Relaxed structures: MgZn5O6

One point defect at a time was put into MgZn5O6: Zn vacancy (site 4 of 5); Mg-on-Zn antisite (site 5 of 5); Zn interstitial. The perfect cell has 24 atoms. Its lattice was held, and the atoms relaxed.

A neutral Zn vacancy (site 4 of 5) in MgZn5O6 (Cm), 24-atom cell, spin-polarized, relaxed in PBE (VASP):
23
Lattice="-0.0001 -3.2941 5.2807 0.0001 -3.2941 -5.2807 8.5308 1.6471 -0.0001" pbc="T T T"
Mg 7.551 -3.301 -2.639
Zn 4.749 -1.648 -2.637
O 3.98 -3.292 -1.96
O 6.668 -1.637 -2.029
O 0.859 -5.11 -1.949
O 0.864 -1.483 -1.94
Zn 0.96 -4.94 -0.01
Zn 6.642 -4.942 -0.03
Zn 3.766 -3.296 -0.036
Zn 0.957 -1.644 0.002
Zn 6.631 -1.645 -0.026
Zn 3.779 0.004 0.033
O 1.891 0.004 0.505
O 4.741 -4.935 0.635
O 1.896 -3.294 0.648
O 7.577 -3.287 0.636
O 4.731 -1.652 0.629
O 7.572 -0.006 0.647
Mg 7.568 -3.29 2.629
Zn 4.725 -1.646 2.637
Zn 1.924 -3.298 2.66
O 3.82 -3.298 3.278
O 6.624 -1.659 3.251

A neutral Mg-on-Zn antisite (site 5 of 5) in MgZn5O6 (Cm), 24-atom cell, relaxed in PBE (VASP):
24
Lattice="-0.0001 -3.2941 5.2807 0.0001 -3.2941 -5.2807 8.5308 1.6471 -0.0001" pbc="T T T"
O 1.885 -3.303 -4.654
Zn 1.892 -3.28 -2.638
Mg 7.559 -3.294 -2.636
Zn 4.75 -1.646 -2.625
O 0.927 -4.941 -2.034
O 3.792 -3.293 -2.004
O 0.923 -1.647 -1.989
O 6.656 -1.642 -2.023
Zn 6.643 -4.951 -0.013
Zn 0.96 -4.941 -0.016
Zn 3.791 -3.299 0.012
Mg 0.953 -1.647 0.003
Zn 6.64 -1.637 -0.011
Zn 3.788 0.005 0.013
O 4.746 -4.942 0.638
O 1.886 -3.285 0.626
O 7.585 -3.294 0.635
O 4.741 -1.646 0.635
O 7.602 0 0.646
Zn 1.89 -3.309 2.641
Mg 7.575 -3.294 2.632
Zn 4.745 -1.649 2.652
O 3.79 -3.295 3.278
O 6.653 -1.652 3.256

A neutral Zn interstitial in MgZn5O6 (Cm), 24-atom cell, relaxed in PBE (VASP):
25
Lattice="-0.0001 -3.2941 5.2807 0.0001 -3.2941 -5.2807 8.5308 1.6471 -0.0001" pbc="T T T"
Mg 7.519 -3.242 -2.612
Zn 4.803 -1.585 -2.526
O 0.877 -1.57 -2.235
Zn 1.952 -3.23 -2.025
O 6.716 -1.566 -2.011
O 0.788 -4.885 -1.904
O 3.942 -3.194 -1.836
Zn 0.547 -1.561 -0.273
Zn 6.562 -4.855 -0.017
Zn 6.633 -1.603 -0.048
Zn 3.878 -3.239 0.14
Zn 3.908 0.07 0.147
Zn 0.864 -4.881 0.18
O 1.805 -3.137 0.164
O 1.831 -0.019 0.176
O 7.496 -3.241 0.647
O 4.836 -1.593 0.727
O 7.441 0.077 0.69
O 4.734 -4.87 0.769
Zn 2.336 -1.58 1.477
Mg 7.488 -3.212 2.583
Zn 4.732 -1.585 2.737
Zn 1.976 -3.224 3.253
O 6.648 -1.594 3.294
O 3.954 -3.269 3.454
